Relaxed structures: BeAg2F4

In BeAg2F4, every Ag atom was replaced by K, Cu or Au. Each began in the structure of BeAg2F4, and the atoms and the lattice relaxed within its symmetry.

BeAg2F4 (I-42m), unstable to distortion according to a learned potential, relaxed in PBEsol (GPAW):
{"group": "I-42m", "cell": {"a": 5.885, "c": 5.543}, "sites": [["Ag", "4c", 0, 0.5, 0], ["Be", "2a", 0, 0, 0], ["F", "8i", 0.1574, 0.1574, 0.8421]]}

BeAg2F4 (I-42m), unstable to distortion according to a learned potential, relaxed in OFR2 (VASP):
{"group": "I-42m", "cell": {"a": 5.856, "c": 5.514}, "sites": [["Ag", "4c", 0, 0.5, 0], ["Be", "2a", 0, 0, 0], ["F", "8i", 0.1566, 0.1566, 0.8403]]}

BeAg2F4 (I-42m), unstable to distortion according to a learned potential, relaxed in SCAN (VASP):
{"group": "I-42m", "cell": {"a": 5.866, "c": 5.519}, "sites": [["Ag", "4c", 0, 0.5, 0], ["Be", "2a", 0, 0, 0], ["F", "8i", 0.1549, 0.1549, 0.8409]]}

BeK2F4 (I-42m), unstable to distortion according to a learned potential, relaxed in PBEsol (GPAW):
{"group": "I-42m", "cell": {"a": 6.195, "c": 6.551}, "sites": [["Be", "2a", 0, 0, 0], ["F", "8i", 0.1468, 0.1468, 0.8599], ["K", "4c", 0, 0.5, 0]]}

BeK2F4 (I-42m), unstable to distortion according to a learned potential, relaxed in SCAN (VASP):
{"group": "I-42m", "cell": {"a": 6.168, "c": 6.231}, "sites": [["Be", "2a", 0, 0, 0], ["F", "8i", 0.1447, 0.1447, 0.8522], ["K", "4c", 0, 0.5, 0]]}

BeCu2F4 (I-42m), unstable to distortion according to a learned potential, relaxed in PBEsol (GPAW):
{"group": "I-42m", "cell": {"a": 5.509, "c": 5.169}, "sites": [["Be", "2a", 0, 0, 0], ["Cu", "4c", 0, 0.5, 0], ["F", "8i", 0.1732, 0.1732, 0.8444]]}

BeCu2F4 (I-42m), unstable to distortion according to a learned potential, relaxed in SCAN (VASP):
{"group": "I-42m", "cell": {"a": 5.485, "c": 5.101}, "sites": [["Be", "2a", 0, 0, 0], ["Cu", "4c", 0, 0.5, 0], ["F", "8i", 0.1703, 0.1703, 0.8411]]}

BeAu2F4 (I-42m), unstable to distortion according to a learned potential, relaxed in PBEsol (GPAW):
{"group": "I-42m", "cell": {"a": 6.072, "c": 5.471}, "sites": [["Au", "4c", 0, 0.5, 0], ["Be", "2a", 0, 0, 0], ["F", "8i", 0.1563, 0.1563, 0.8497]]}

BeAu2F4 (I-42m), unstable to distortion according to a learned potential, relaxed in OFR2 (VASP):
{"group": "I-42m", "cell": {"a": 6.036, "c": 5.419}, "sites": [["Au", "4c", 0, 0.5, 0], ["Be", "2a", 0, 0, 0], ["F", "8i", 0.1554, 0.1554, 0.847]]}

BeAu2F4 (I-42m), unstable to distortion according to a learned potential, relaxed in SCAN (VASP):
{"group": "I-42m", "cell": {"a": 6.056, "c": 5.397}, "sites": [["Au", "4c", 0, 0.5, 0], ["Be", "2a", 0, 0, 0], ["F", "8i", 0.1539, 0.1539, 0.8479]]}

BeAu2F4 (I-42m), held on the lattice of BeAg2F4, relaxed in r2SCAN (VASP):
{"group": "I-42m", "cell": {"a": 5.885, "c": 5.551}, "sites": [["Au", "4c", 0, 0.5, 0], ["Be", "2a", 0, 0, 0], ["F", "8i", 0.1537, 0.1537, 0.8432]]}

BeAu2F4 (I-42m), held on the lattice of BeAg2F4, relaxed in PBEsol (GPAW):
{"group": "I-42m", "cell": {"a": 5.885, "c": 5.543}, "sites": [["Au", "4c", 0, 0.5, 0], ["Be", "2a", 0, 0, 0], ["F", "8i", 0.1558, 0.1558, 0.8421]]}

BeAu2F4 (I-42m), held on the lattice of BeAg2F4, relaxed in SCAN (VASP):
{"group": "I-42m", "cell": {"a": 5.866, "c": 5.518}, "sites": [["Au", "4c", 0, 0.5, 0], ["Be", "2a", 0, 0, 0], ["F", "8i", 0.154, 0.154, 0.8433]]}
